Relaxed structures: NaAgTa2O6

In NaAgTa2O6 at 2 GPa, every Ag atom was replaced by K or Cu. Each began in the structure of NaAgTa2O6, and the atoms and the lattice relaxed at 2 GPa within its symmetry.

NaKTa2O6 (R3), at 2 GPa, relaxed in PBEsol (GPAW):
{"group": "R3", "cell": {"a": 5.584, "c": 13.701}, "sites": [["K", "3a", 0, 0, 0.7444], ["Na", "3a", 0, 0, 0.2443], ["O", "9b", 0, 0.5333, 0.2444], ["O", "9b", 0, 0.4819, 0.7444], ["Ta", "3a", 0, 0, 0.4945], ["Ta", "3a", 0, 0, 0.9942]]}

NaCuTa2O6 (R3), at 2 GPa, relaxed in PBEsol (GPAW):
{"group": "R3", "cell": {"a": 5.316, "c": 13.781}, "sites": [["Cu", "3a", 0, 0, 0.2557], ["Na", "3a", 0, 0, 0.7548], ["O", "9b", 0.0001, 0.5789, 0.7558], ["O", "9b", 0.0002, 0.3863, 0.2558], ["Ta", "3a", 0, 0, 0.0053], ["Ta", "3a", 0, 0, 0.5057]]}
